Relaxed structures: ZnGeAs2

In ZnGeAs2, one Ge atom in 8 was replaced by Al, Sn or Bi. All runs used one cell of 32 atoms, in which the atoms and the lattice relaxed.

ZnGeAs2 (P-4m2), relaxed in HSE06:
{"group": "P-4m2", "cell": {"a": 3.986, "c": 5.725}, "sites": [["As", "2g", 0, 0.5, 0.2462], ["Ge", "1c", 0.5, 0.5, 0.5], ["Zn", "1a", 0, 0, 0]]}

Al substituting for Ge in ZnGeAs2 (P-4m2), 1 in 8, relaxed in r2SCAN:
{"group": "I-42m", "cell": {"a": 11.235, "c": 11.398}, "sites": [["Al", "2b", 0, 0, 0.5], ["As", "8i", 0.1243, 0.1243, 0.1286], ["As", "8i", 0.1257, 0.1257, 0.627], ["As", "16j", 0.1247, 0.3747, 0.3725], ["Ge", "2a", 0, 0, 0], ["Ge", "4c", 0, 0.5, 0], ["Ge", "8i", 0.25, 0.25, 0.5021], ["Zn", "16j", 0.0022, 0.2498, 0.7495]]}

Al substituting for Ge in ZnGeAs2 (P-4m2), 1 in 8, relaxed in PBEsol:
{"group": "I-42m", "cell": {"a": 11.229, "c": 11.327}, "sites": [["Al", "2b", 0, 0, 0.5], ["As", "8i", 0.1244, 0.1244, 0.1298], ["As", "8i", 0.1256, 0.1256, 0.6281], ["As", "16j", 0.1246, 0.3747, 0.3713], ["Ge", "2a", 0, 0, 0], ["Ge", "4c", 0, 0.5, 0], ["Ge", "8i", 0.25, 0.25, 0.502], ["Zn", "16j", 0.0021, 0.2498, 0.7496]]}

Al substituting for Ge in ZnGeAs2 (P-4m2), 1 in 8, relaxed in HSE06:
{"group": "I-42m", "cell": {"a": 11.257, "c": 11.478}, "sites": [["Al", "2b", 0, 0, 0.5], ["As", "8i", 0.1243, 0.1243, 0.1273], ["As", "8i", 0.1258, 0.1258, 0.6259], ["As", "16j", 0.1247, 0.3746, 0.3739], ["Ge", "2a", 0, 0, 0], ["Ge", "4c", 0, 0.5, 0], ["Ge", "8i", 0.25, 0.25, 0.0022], ["Zn", "16j", 0.0023, 0.2497, 0.7495]]}

Sn substituting for Ge in ZnGeAs2 (P-4m2), 1 in 8, relaxed in r2SCAN:
{"group": "I-42m", "cell": {"a": 11.323, "c": 11.406}, "sites": [["As", "8i", 0.1235, 0.1235, 0.1288], ["As", "8i", 0.1326, 0.1326, 0.6345], ["As", "16j", 0.1244, 0.3751, 0.3729], ["Ge", "2a", 0, 0, 0], ["Ge", "4c", 0, 0.5, 0], ["Ge", "8i", 0.2474, 0.2474, 0.0007], ["Sn", "2b", 0, 0, 0.5], ["Zn", "16j", 0.0002, 0.2522, 0.2484]]}

Sn substituting for Ge in ZnGeAs2 (P-4m2), 1 in 8, relaxed in PBEsol:
{"group": "I-42m", "cell": {"a": 11.316, "c": 11.336}, "sites": [["As", "8i", 0.1235, 0.1235, 0.1299], ["As", "8i", 0.1326, 0.1326, 0.6358], ["As", "16j", 0.1245, 0.3752, 0.3717], ["Ge", "2a", 0, 0, 0], ["Ge", "4c", 0, 0.5, 0], ["Ge", "8i", 0.2474, 0.2474, 0.0006], ["Sn", "2b", 0, 0, 0.5], ["Zn", "16j", 0.0005, 0.2522, 0.2485]]}

Sn substituting for Ge in ZnGeAs2 (P-4m2), 1 in 8, relaxed in HSE06:
{"group": "I-42m", "cell": {"a": 11.339, "c": 11.482}, "sites": [["As", "8i", 0.1235, 0.1235, 0.1274], ["As", "8i", 0.1325, 0.1325, 0.6331], ["As", "16j", 0.1245, 0.375, 0.3742], ["Ge", "2a", 0, 0, 0], ["Ge", "4c", 0, 0.5, 0], ["Ge", "8i", 0.2474, 0.2474, 0.0008], ["Sn", "2b", 0, 0, 0.5], ["Zn", "16j", 0.0002, 0.2522, 0.2484]]}

Bi substituting for Ge in ZnGeAs2 (P-4m2), 1 in 8, relaxed in r2SCAN:
{"group": "I-42m", "cell": {"a": 11.408, "c": 11.386}, "sites": [["As", "8i", 0.1223, 0.1223, 0.1295], ["As", "8i", 0.1399, 0.1399, 0.6405], ["As", "16j", 0.1246, 0.3752, 0.3734], ["Bi", "2b", 0, 0, 0.5], ["Ge", "2a", 0, 0, 0], ["Ge", "4c", 0, 0.5, 0], ["Ge", "8i", 0.2449, 0.2449, 0.0011], ["Zn", "16j", 0.0011, 0.2537, 0.2476]]}

Bi substituting for Ge in ZnGeAs2 (P-4m2), 1 in 8, relaxed in PBEsol:
{"group": "I-42m", "cell": {"a": 11.395, "c": 11.31}, "sites": [["As", "8i", 0.1225, 0.1225, 0.1305], ["As", "8i", 0.1395, 0.1395, 0.6417], ["As", "16j", 0.1246, 0.3752, 0.8721], ["Bi", "2b", 0, 0, 0.5], ["Ge", "2a", 0, 0, 0], ["Ge", "4c", 0, 0.5, 0], ["Ge", "8i", 0.2451, 0.2451, 0.0007], ["Zn", "16j", 0.0017, 0.2535, 0.2478]]}

Bi substituting for Ge in ZnGeAs2 (P-4m2), 1 in 8, relaxed in HSE06:
{"group": "I-42m", "cell": {"a": 11.429, "c": 11.458}, "sites": [["As", "8i", 0.1224, 0.1224, 0.1281], ["As", "8i", 0.1396, 0.1396, 0.6387], ["As", "16j", 0.1248, 0.3752, 0.3747], ["Bi", "2b", 0, 0, 0.5], ["Ge", "2a", 0, 0, 0], ["Ge", "4c", 0, 0.5, 0], ["Ge", "8i", 0.2449, 0.2449, 0.0009], ["Zn", "16j", 0.0013, 0.2536, 0.2477]]}
